Relaxed structures: BaTiO3

In BaTiO3, every Ti atom was replaced by Nb, Ru or Pb. Each began in the structure of BaTiO3, and the atoms and the lattice relaxed within its symmetry.

BaTiO3 (R3m), relaxed in OFR2 (VASP):
{"group": "R3m", "cell": {"a": 5.642, "c": 6.934}, "sites": [["Ba", "3a", 0, 0, 0.0006], ["O", "9b", 0.0039, 0.5019, 0.0139], ["Ti", "3a", 0, 0, 0.4896]]}

BaRuO3 (Pm-3m), spin-polarized, relaxed in LDA (our DFT code):
{"group": "Pm-3m", "cell": {"a": 3.934}, "sites": [["Ba", "1a", 0, 0, 0], ["O", "3c", 0, 0.5, 0.5], ["Ru", "1b", 0.5, 0.5, 0.5]]}

BaRuO3 (Pm-3m), spin-polarized, relaxed in OFR2 (VASP) (doubtful):
{"group": "Pm-3m", "cell": {"a": 3.994}, "sites": [["Ba", "1a", 0, 0, 0], ["O", "3c", 0, 0.5, 0.5], ["Ru", "1b", 0.5, 0.5, 0.5]]}

BaRuO3 (Pm-3m), spin-polarized, relaxed in HSE06 (our DFT code) (doubtful):
{"group": "Pm-3m", "cell": {"a": 3.99}, "sites": [["Ba", "1a", 0, 0, 0], ["O", "3c", 0, 0.5, 0.5], ["Ru", "1b", 0.5, 0.5, 0.5]]}

BaPbO3 (R3m), unstable to distortion according to a learned potential, relaxed in LDA (our DFT code):
{"group": "R3m", "cell": {"a": 5.993, "c": 7.341}, "sites": [["Ba", "3a", 0, 0, 0.0069], ["O", "9b", 0.0005, 0.5002, 0.0061], ["Pb", "3a", 0, 0, 0.5066]]}

BaPbO3 (R3m), unstable to distortion according to a learned potential, relaxed in OFR2 (VASP):
{"group": "R3m", "cell": {"a": 6.065, "c": 7.427}, "sites": [["Ba", "3a", 0, 0, 0.0047], ["O", "9b", 0.1671, 0.3342, 0.3404], ["Pb", "3a", 0, 0, 0.5059]]}

BaPbO3 (started in R3m), unstable to distortion according to a learned potential, relaxed in HSE06 (our DFT code):
{"group": "Pm-3m", "cell": {"a": 4.271}, "sites": [["Ba", "1a", 0, 0, 0], ["O", "3c", 0, 0.5, 0.5], ["Pb", "1b", 0.5, 0.5, 0.5]]}

BaPbO3 (started in R3m), unstable to distortion according to a learned potential, relaxed in HISS (our DFT code):
{"group": "Pm-3m", "cell": {"a": 4.236}, "sites": [["Ba", "1a", 0, 0, 0], ["O", "3c", 0, 0.5, 0.5], ["Pb", "1b", 0.5, 0.5, 0.5]]}
